Relaxed structures: CaCu2O4

In CaCu2O4, every Ca atom was replaced by Mg or Sr. Each began in the structure of CaCu2O4, and the atoms and the lattice relaxed within its symmetry.

CaCu2O4 (Pmna), relaxed in PBEsol (our DFT code):
{"group": "Pmna", "cell": {"a": 5.235, "b": 3.939, "c": 8.204}, "sites": [["Ca", "2a", 0, 0, 0], ["Cu", "4h", 0, 0.3233, 0.6405], ["O", "4f", 0.2336, 0.5, 0.5], ["O", "4g", 0.25, 0.097, 0.75]]}

CaCu2O4 (Pmna), relaxed in PBEsol+U (VASP):
{"group": "Pmna", "cell": {"a": 5.224, "b": 3.934, "c": 8.171}, "sites": [["Ca", "2a", 0, 0, 0], ["Cu", "4h", 0, 0.3256, 0.6405], ["O", "4f", 0.2322, 0.5, 0.5], ["O", "4g", 0.25, 0.1007, 0.75]]}

MgCu2O4 (Pmna), unstable to distortion according to a learned potential, relaxed in PBEsol (our DFT code):
{"group": "Pmna", "cell": {"a": 5.094, "b": 3.318, "c": 8.619}, "sites": [["Cu", "4h", 0, 0.3311, 0.642], ["Mg", "2a", 0, 0, 0], ["O", "4f", 0.2452, 0.5, 0.5], ["O", "4g", 0.25, 0.0694, 0.75]]}

MgCu2O4 (Pmna), unstable to distortion according to a learned potential, relaxed in PBEsol+U (VASP):
{"group": "Pmna", "cell": {"a": 5.07, "b": 3.311, "c": 8.534}, "sites": [["Cu", "4h", 0, 0.3312, 0.642], ["Mg", "2a", 0, 0, 0], ["O", "4f", 0.2445, 0.5, 0.5], ["O", "4g", 0.25, 0.0688, 0.75]]}

SrCu2O4 (Pmna), relaxed in PBEsol (our DFT code):
{"group": "Pmna", "cell": {"a": 5.321, "b": 4.228, "c": 8.428}, "sites": [["Cu", "4h", 0, 0.3409, 0.6407], ["O", "4f", 0.2263, 0.5, 0.5], ["O", "4g", 0.25, 0.138, 0.75], ["Sr", "2a", 0, 0, 0]]}

SrCu2O4 (Pmna), relaxed in PBEsol+U (VASP):
{"group": "Pmna", "cell": {"a": 5.315, "b": 4.227, "c": 8.403}, "sites": [["Cu", "4h", 0, 0.343, 0.6406], ["O", "4f", 0.2245, 0.5, 0.5], ["O", "4g", 0.25, 0.1425, 0.75], ["Sr", "2a", 0, 0, 0]]}

SrCu2O4 (Pmna), held on the lattice of CaCu2O4, relaxed in r2SCAN (our DFT code):
{"group": "Pmna", "cell": {"a": 5.254, "b": 3.937, "c": 8.231}, "sites": [["Cu", "4h", 0, 0.3265, 0.6413], ["O", "4f", 0.2252, 0.5, 0.5], ["O", "4g", 0.25, 0.1062, 0.75], ["Sr", "2a", 0, 0, 0]]}

SrCu2O4 (Pmna), held on the lattice of CaCu2O4, relaxed in PBEsol (our DFT code):
{"group": "Pmna", "cell": {"a": 5.235, "b": 3.938, "c": 8.205}, "sites": [["Cu", "4h", 0, 0.3252, 0.6415], ["O", "4f", 0.2269, 0.5, 0.5], ["O", "4g", 0.25, 0.1025, 0.75], ["Sr", "2a", 0, 0, 0]]}

SrCu2O4 (Pmna), held on the lattice of CaCu2O4, relaxed in PBEsol+U (VASP):
{"group": "Pmna", "cell": {"a": 5.224, "b": 3.935, "c": 8.171}, "sites": [["Cu", "4h", 0, 0.3279, 0.6416], ["O", "4f", 0.2252, 0.5, 0.5], ["O", "4g", 0.25, 0.1075, 0.75], ["Sr", "2a", 0, 0, 0]]}
